Monoclinic ScNbS4 from first principles

This crystal was derived from GaNbO4 (C2) by replacing Ga by Sc, then replacing O by S.

Method
r2SCAN: meta-GGA DFT (our DFT code), gave the structure
HSE06: hybrid DFT (VASP), at the r2SCAN geometry
PBEsol: plane-wave DFT (our DFT code), relaxed for itself

Computing times, on virtual CPUs of a shared Intel Xeon server
Method | k-points | One run
r2SCAN (our DFT code) | 6×6×3 | 2.6 min on 1 CPU
PBEsol (our DFT code) | 6×6×3 | 1.9 min on 1 CPU
SCAN (VASP) | 6×6×3 | not given
MS-PBEl (VASP) | 6×6×3 | not given
LC-ωPBE (our DFT code) | 3×3×2 | 3 min on 1 CPU
HSE06 (VASP) | 3×3×2 | not given
One run is the wall time to compute the 12-atom cell from scratch, at fixed geometry with those k-points, plus any analysis of its bands, orbitals and charges, which differs between methods. Semilocal runs correct the energies, forces and stresses of LC-ωPBE (our DFT code) for a coarse k-mesh, and a single run's time leaves them out.

A machine-learned potential finds that this structure, once disturbed, distorts and gains at least 10 meV per atom. The formation energy's elemental references include the S8 molecule.

Properties
Property | r2SCAN | HSE06 | PBEsol
Band gap (eV) | 0.77 | 1.26 | 0.28
Formation energy (eV/atom) | −1.400 | n/a | −1.205
Volume per atom (Å³) | 24.66 | n/a | 23.65
Harmonic-mean electron mass (m_e) | 0.437 | n/a | n/a
Highest TO phonon at Γ (cm⁻¹) | 465 | n/a | 454

In r2SCAN the gap is indirect; the valence edge is mainly S p; the conduction edge is mainly Nb d and Sc d. LC-ωPBE typically makes a semiconductor's gap 4.5 eV too wide. The hybrid LC-ωPBE in our DFT code disagrees on the band gap, giving 5.92 eV.

Stability
At 0 K, r2SCAN finds it unstable, with imaginary vibration at the zone centre (down to 91i cm⁻¹).

Structure
data_ScNbS4
_symmetry_space_group_name_H-M 'C2/m'
_symmetry_Int_Tables_number 12
_cell_length_a 15.318
_cell_length_b 4.96
_cell_length_c 8.169
_cell_angle_alpha 90
_cell_angle_beta 107.51
_cell_angle_gamma 90
loop_
_atom_site_label
_atom_site_fract_x
_atom_site_fract_y
_atom_site_fract_z
S1 0.0559 0 0.3588
S2 0.8552 0 0.0084
S3 0.3831 0 0.3305
S4 0.2632 0 0.658
Sc1 0.2187 0 0.3203
Nb1 0.1018 0 0.7075

Sc has 6 S at 2.49 to 2.64 Å; Nb has 6 S at 2.21 to 2.72 Å.